Relaxed structures: Pt2Si

Biaxial strain was applied to Pt2Si in the (100) plane. Positive strain is tensile. The atoms and the rest of the lattice relaxed, so that the only stress is the imposed one.

Pt2Si (I4/mmm), relaxed in MS1 (VASP):
{"group": "I4/mmm", "cell": {"a": 3.917, "c": 5.926}, "sites": [["Pt", "4d", 0, 0.5, 0.25], ["Si", "2a", 0, 0, 0]]}

Pt2Si (I4/mmm), relaxed in BLYP (SIESTA):
{"group": "I4/mmm", "cell": {"a": 4.017, "c": 6.237}, "sites": [["Pt", "4d", 0, 0.5, 0.25], ["Si", "2a", 0, 0, 0]]}

Pt2Si (I4/mmm), -2.4% biaxial strain in the (100) plane, relaxed in r2SCAN (our DFT code):
{"group": "Immm", "cell": {"a": 3.848, "b": 4.061, "c": 5.821}, "sites": [["Pt", "4j", 0, 0.5, 0.247], ["Si", "2a", 0, 0, 0]]}

Pt2Si (I4/mmm), -2.4% biaxial strain in the (100) plane, relaxed in PBEsol (our DFT code):
{"group": "Immm", "cell": {"a": 3.834, "b": 4.048, "c": 5.804}, "sites": [["Pt", "4j", 0, 0.5, 0.2468], ["Si", "2a", 0, 0, 0]]}

Pt2Si (I4/mmm), -2.4% biaxial strain in the (100) plane, relaxed in MS1 (VASP):
{"group": "Immm", "cell": {"a": 3.823, "b": 4.034, "c": 5.784}, "sites": [["Pt", "4j", 0, 0.5, 0.2467], ["Si", "2a", 0, 0, 0]]}

Pt2Si (I4/mmm), -2.4% biaxial strain in the (100) plane, relaxed in HSE06 (our DFT code):
{"group": "Immm", "cell": {"a": 3.838, "b": 4.04, "c": 5.806}, "sites": [["Pt", "4j", 0, 0.5, 0.2475], ["Si", "2a", 0, 0, 0]]}

Pt2Si (I4/mmm), -2.4% biaxial strain in the (100) plane, relaxed in HSE12 (our DFT code):
{"group": "Immm", "cell": {"a": 3.832, "b": 4.034, "c": 5.798}, "sites": [["Pt", "4j", 0, 0.5, 0.2476], ["Si", "2a", 0, 0, 0]]}

Pt2Si (I4/mmm), -2.4% biaxial strain in the (100) plane, relaxed in BLYP (SIESTA):
{"group": "Immm", "cell": {"a": 3.921, "b": 4.152, "c": 6.087}, "sites": [["Pt", "4j", 0, 0.5, 0.2467], ["Si", "2a", 0, 0, 0]]}

Pt2Si (I4/mmm), -1.2% biaxial strain in the (100) plane, relaxed in r2SCAN (our DFT code):
{"group": "Immm", "cell": {"a": 3.895, "b": 3.998, "c": 5.893}, "sites": [["Pt", "4j", 0, 0.5, 0.2486], ["Si", "2a", 0, 0, 0]]}

Pt2Si (I4/mmm), -1.2% biaxial strain in the (100) plane, relaxed in PBEsol (our DFT code):
{"group": "Immm", "cell": {"a": 3.881, "b": 3.986, "c": 5.876}, "sites": [["Pt", "4j", 0, 0.5, 0.2484], ["Si", "2a", 0, 0, 0]]}

Pt2Si (I4/mmm), -1.2% biaxial strain in the (100) plane, relaxed in MS1 (VASP):
{"group": "Immm", "cell": {"a": 3.87, "b": 3.976, "c": 5.855}, "sites": [["Pt", "4j", 0, 0.5, 0.2483], ["Si", "2a", 0, 0, 0]]}

Pt2Si (I4/mmm), -1.2% biaxial strain in the (100) plane, relaxed in BLYP (SIESTA):
{"group": "Immm", "cell": {"a": 3.969, "b": 4.083, "c": 6.162}, "sites": [["Pt", "4j", 0, 0.5, 0.2485], ["Si", "2a", 0, 0, 0]]}

Pt2Si (I4/mmm), +1.2% biaxial strain in the (100) plane, relaxed in MS1 (VASP):
{"group": "Immm", "cell": {"a": 3.864, "b": 3.964, "c": 5.998}, "sites": [["Pt", "4j", 0, 0.5, 0.2484], ["Si", "2a", 0, 0, 0]]}

Pt2Si (I4/mmm), +1.2% biaxial strain in the (100) plane, relaxed in BLYP (SIESTA):
{"group": "Immm", "cell": {"a": 3.951, "b": 4.066, "c": 6.312}, "sites": [["Pt", "4j", 0, 0.5, 0.2485], ["Si", "2a", 0, 0, 0]]}

Pt2Si (I4/mmm), +2.4% biaxial strain in the (100) plane, relaxed in AM05 (VASP):
{"group": "Immm", "cell": {"a": 3.806, "b": 4.016, "c": 6.077}, "sites": [["Pt", "4j", 0, 0.5, 0.2464], ["Si", "2a", 0, 0, 0]]}

Pt2Si (I4/mmm), +2.4% biaxial strain in the (100) plane, relaxed in MS1 (VASP):
{"group": "Immm", "cell": {"a": 3.804, "b": 4.011, "c": 6.069}, "sites": [["Pt", "4j", 0, 0.5, 0.2466], ["Si", "2a", 0, 0, 0]]}

Pt2Si (I4/mmm), +2.4% biaxial strain in the (100) plane, relaxed in HSE12 (our DFT code):
{"group": "Immm", "cell": {"a": 3.808, "b": 4.021, "c": 6.083}, "sites": [["Pt", "4j", 0, 0.5, 0.247], ["Si", "2a", 0, 0, 0]]}

Pt2Si (I4/mmm), +2.4% biaxial strain in the (100) plane, relaxed in BLYP (SIESTA):
{"group": "Immm", "cell": {"a": 3.888, "b": 4.114, "c": 6.387}, "sites": [["Pt", "4j", 0, 0.5, 0.2468], ["Si", "2a", 0, 0, 0]]}

Pt2Si (I4/mmm), +2.4% biaxial strain in the (100) plane, other dimensions held, relaxed in r2SCAN (our DFT code):
{"group": "Immm", "cell": {"a": 3.942, "b": 4.037, "c": 6.108}, "sites": [["Pt", "4j", 0, 0.5, 0.249], ["Si", "2a", 0, 0, 0]]}

Pt2Si (I4/mmm), +2.4% biaxial strain in the (100) plane, other dimensions held, relaxed in PBEsol (our DFT code):
{"group": "Immm", "cell": {"a": 3.929, "b": 4.023, "c": 6.09}, "sites": [["Pt", "4j", 0, 0.5, 0.2488], ["Si", "2a", 0, 0, 0]]}

Pt2Si (I4/mmm), +2.4% biaxial strain in the (100) plane, other dimensions held, relaxed in MS1 (VASP):
{"group": "Immm", "cell": {"a": 3.917, "b": 4.011, "c": 6.069}, "sites": [["Pt", "4j", 0, 0.5, 0.2488], ["Si", "2a", 0, 0, 0]]}

Pt2Si (I4/mmm), +2.4% biaxial strain in the (100) plane, other dimensions held, relaxed in HSE06 (our DFT code):
{"group": "Immm", "cell": {"a": 3.932, "b": 4.027, "c": 6.091}, "sites": [["Pt", "4j", 0, 0.5, 0.249], ["Si", "2a", 0, 0, 0]]}

Pt2Si (I4/mmm), +2.4% biaxial strain in the (100) plane, other dimensions held, relaxed in HSE12 (our DFT code):
{"group": "Immm", "cell": {"a": 3.927, "b": 4.021, "c": 6.083}, "sites": [["Pt", "4j", 0, 0.5, 0.2491], ["Si", "2a", 0, 0, 0]]}

Pt2Si (I4/mmm), +2.4% biaxial strain in the (100) plane, other dimensions held, relaxed in BLYP (SIESTA):
{"group": "Immm", "cell": {"a": 4.017, "b": 4.114, "c": 6.387}, "sites": [["Pt", "4j", 0, 0.5, 0.249], ["Si", "2a", 0, 0, 0]]}
